Relaxed structures: NbVMn2

In NbVMn2, a fraction x of the Nb atoms was replaced by Ta. Every composition used one cell of 12 atoms with 3 of these sites, and the atoms and the lattice relaxed.

NbVMn2 (Cmmm), relaxed in r2SCAN (our DFT code):
{"group": "Cmmm", "cell": {"a": 4.178, "b": 4.185, "c": 5.924}, "sites": [["Mn", "4l", 0, 0.5, 0.2636], ["Nb", "2a", 0, 0, 0], ["V", "2d", 0, 0, 0.5]]}

NbVMn2 (started in Cmmm), relaxed in PBEsol (our DFT code) (doubtful: it relaxed to a cell whose proportions differ from the given one's by over 8%):
{"group": "P4/mmm", "cell": {"a": 2.933, "c": 5.894}, "sites": [["Mn", "2h", 0.5, 0.5, 0.2648], ["Nb", "1a", 0, 0, 0], ["V", "1b", 0, 0, 0.5]]}

NbVMn2 (Cmmm), relaxed in SG4 (VASP):
{"group": "Cmmm", "cell": {"a": 4.152, "b": 4.154, "c": 5.897}, "sites": [["Mn", "4l", 0, 0.5, 0.2642], ["Nb", "2a", 0, 0, 0], ["V", "2d", 0, 0, 0.5]]}

NbVMn2 (Cmmm), relaxed in HSE06 (our DFT code):
{"group": "Cmmm", "cell": {"a": 4.167, "b": 4.172, "c": 5.898}, "sites": [["Mn", "4l", 0, 0.5, 0.2628], ["Nb", "2a", 0, 0, 0], ["V", "2d", 0, 0, 0.5]]}

TaNb2V3Mn6 (Cmmm), relaxed in PBEsol (our DFT code) (doubtful: it relaxed to a cell whose proportions differ from the given one's by over 8%):
{"group": "Cmmm", "cell": {"a": 4.148, "b": 12.455, "c": 5.89}, "sites": [["Mn", "4l", 0, 0.5, 0.2644], ["Mn", "8n", 0, 0.1667, 0.2644], ["Nb", "4i", 0, 0.3336, 0], ["Ta", "2a", 0, 0, 0], ["V", "2d", 0, 0, 0.5], ["V", "4j", 0, 0.3332, 0.5]]}

TaNb2V3Mn6 (Cmmm), relaxed in SG4 (VASP):
{"group": "Cmmm", "cell": {"a": 4.154, "b": 12.474, "c": 5.894}, "sites": [["Mn", "4l", 0, 0.5, 0.2641], ["Mn", "8n", 0, 0.1667, 0.264], ["Nb", "4i", 0, 0.3336, 0], ["Ta", "2a", 0, 0, 0], ["V", "2d", 0, 0, 0.5], ["V", "4j", 0, 0.3332, 0.5]]}

TaNb2V3Mn6 (Cmmm), relaxed in HSE06 (our DFT code):
{"group": "Cmmm", "cell": {"a": 4.169, "b": 12.523, "c": 5.896}, "sites": [["Mn", "4l", 0, 0.5, 0.2629], ["Mn", "8n", 0, 0.1668, 0.2628], ["Nb", "4i", 0, 0.3336, 0], ["Ta", "2a", 0, 0, 0], ["V", "2d", 0, 0, 0.5], ["V", "4j", 0, 0.3331, 0.5]]}

Ta2NbV3Mn6 (Cmmm), relaxed in SG4 (VASP):
{"group": "Cmmm", "cell": {"a": 4.155, "b": 12.485, "c": 5.892}, "sites": [["Mn", "4k", 0, 0, 0.2638], ["Mn", "8n", 0, 0.3334, 0.2639], ["Nb", "2b", 0, 0.5, 0], ["Ta", "4i", 0, 0.1669, 0], ["V", "2c", 0, 0.5, 0.5], ["V", "4j", 0, 0.1665, 0.5]]}

TaVMn2 (Cmmm), relaxed in r2SCAN (our DFT code):
{"group": "Cmmm", "cell": {"a": 4.179, "b": 4.186, "c": 5.911}, "sites": [["Mn", "4l", 0, 0.5, 0.2629], ["Ta", "2a", 0, 0, 0], ["V", "2d", 0, 0, 0.5]]}

TaVMn2 (Cmmm), relaxed in PBEsol (our DFT code) (doubtful: it relaxed to a cell whose proportions differ from the given one's by over 8%):
{"group": "Cmmm", "cell": {"a": 4.149, "b": 4.158, "c": 5.882}, "sites": [["Mn", "4l", 0, 0.5, 0.2639], ["Ta", "2a", 0, 0, 0], ["V", "2d", 0, 0, 0.5]]}

TaVMn2 (Cmmm), relaxed in SG4 (VASP):
{"group": "Cmmm", "cell": {"a": 4.156, "b": 4.165, "c": 5.89}, "sites": [["Mn", "4l", 0, 0.5, 0.2637], ["Ta", "2a", 0, 0, 0], ["V", "2d", 0, 0, 0.5]]}
